Relaxed structures: Ta2IrNi8

Biaxial strain was applied to Ta2IrNi8 in the (001) plane. Positive strain is tensile. Indices refer to the conventional cell of the ordered crystal (C2/m). The atoms and the rest of the lattice relaxed, so that the only stress is the imposed one.

Ta2IrNi8 (C2/m), -0.75% biaxial strain in the (001) plane, relaxed in r2SCAN:
{"group": "C2/m", "cell": {"a": 13.121, "b": 3.609, "c": 5.714, "beta": 104.13}, "sites": [["Ir", "2a", 0, 0, 0], ["Ni", "4i", 0.0489, 0.5, 0.7216], ["Ni", "4i", 0.0875, 0, 0.4603], ["Ni", "4i", 0.1803, 0, 0.8947], ["Ni", "4i", 0.2266, 0.5, 0.6367], ["Ta", "4i", 0.1403, 0.5, 0.1892]]}

Ta2IrNi8 (C2/m), -0.75% biaxial strain in the (001) plane, relaxed in PBEsol:
{"group": "C2/m", "cell": {"a": 13.074, "b": 3.602, "c": 5.695, "beta": 104.14}, "sites": [["Ir", "2a", 0, 0, 0], ["Ni", "4i", 0.0487, 0.5, 0.722], ["Ni", "4i", 0.0877, 0, 0.4602], ["Ni", "4i", 0.1801, 0, 0.8954], ["Ni", "4i", 0.2264, 0.5, 0.6372], ["Ta", "4i", 0.1403, 0.5, 0.1892]]}

Ta2IrNi8 (C2/m), +0.75% biaxial strain in the (001) plane, relaxed in r2SCAN:
{"group": "C2/m", "cell": {"a": 13.32, "b": 3.664, "c": 5.617, "beta": 103.7}, "sites": [["Ir", "2a", 0, 0, 0], ["Ni", "4i", 0.0493, 0.5, 0.7213], ["Ni", "4i", 0.0876, 0, 0.4615], ["Ni", "4i", 0.1805, 0, 0.895], ["Ni", "4i", 0.2281, 0.5, 0.6385], ["Ta", "4i", 0.1393, 0.5, 0.1884]]}

Ta2IrNi8 (C2/m), +0.75% biaxial strain in the (001) plane, relaxed in PBEsol:
{"group": "C2/m", "cell": {"a": 13.272, "b": 3.656, "c": 5.6, "beta": 103.72}, "sites": [["Ir", "2a", 0, 0, 0], ["Ni", "4i", 0.0491, 0.5, 0.7216], ["Ni", "4i", 0.0878, 0, 0.4614], ["Ni", "4i", 0.1803, 0, 0.8957], ["Ni", "4i", 0.2279, 0.5, 0.6391], ["Ta", "4i", 0.1393, 0.5, 0.1884]]}

Ta2IrNi8 (C2/m), +1.5% biaxial strain in the (001) plane, relaxed in r2SCAN:
{"group": "C2/m", "cell": {"a": 13.42, "b": 3.691, "c": 5.568, "beta": 103.4}, "sites": [["Ir", "2a", 0, 0, 0], ["Ni", "4i", 0.0496, 0.5, 0.7211], ["Ni", "4i", 0.0876, 0, 0.462], ["Ni", "4i", 0.1806, 0, 0.8949], ["Ni", "4i", 0.2289, 0.5, 0.6392], ["Ta", "4i", 0.1388, 0.5, 0.188]]}

Ta2IrNi8 (C2/m), +1.5% biaxial strain in the (001) plane, relaxed in PBEsol:
{"group": "C2/m", "cell": {"a": 13.372, "b": 3.684, "c": 5.551, "beta": 103.4}, "sites": [["Ir", "2a", 0, 0, 0], ["Ni", "4i", 0.0493, 0.5, 0.7214], ["Ni", "4i", 0.0878, 0, 0.4619], ["Ni", "4i", 0.1804, 0, 0.8956], ["Ni", "4i", 0.2287, 0.5, 0.6398], ["Ta", "4i", 0.1387, 0.5, 0.1881]]}

Ta2IrNi8 (C2/m), +1.5% biaxial strain in the (001) plane, other dimensions held, relaxed in r2SCAN:
{"group": "C2/m", "cell": {"a": 13.419, "b": 3.691, "c": 5.67, "beta": 104.16}, "sites": [["Ir", "2a", 0, 0, 0], ["Ni", "4i", 0.049, 0.5, 0.7223], ["Ni", "4i", 0.0876, 0, 0.4609], ["Ni", "4i", 0.1804, 0, 0.8953], ["Ni", "4i", 0.228, 0.5, 0.6383], ["Ta", "4i", 0.1393, 0.5, 0.188]]}

Ta2IrNi8 (C2/m), +1.5% biaxial strain in the (001) plane, other dimensions held, relaxed in PBEsol:
{"group": "C2/m", "cell": {"a": 13.371, "b": 3.684, "c": 5.652, "beta": 104.16}, "sites": [["Ir", "2a", 0, 0, 0], ["Ni", "4i", 0.0487, 0.5, 0.7226], ["Ni", "4i", 0.0878, 0, 0.4608], ["Ni", "4i", 0.1802, 0, 0.896], ["Ni", "4i", 0.2278, 0.5, 0.639], ["Ta", "4i", 0.1393, 0.5, 0.1881]]}
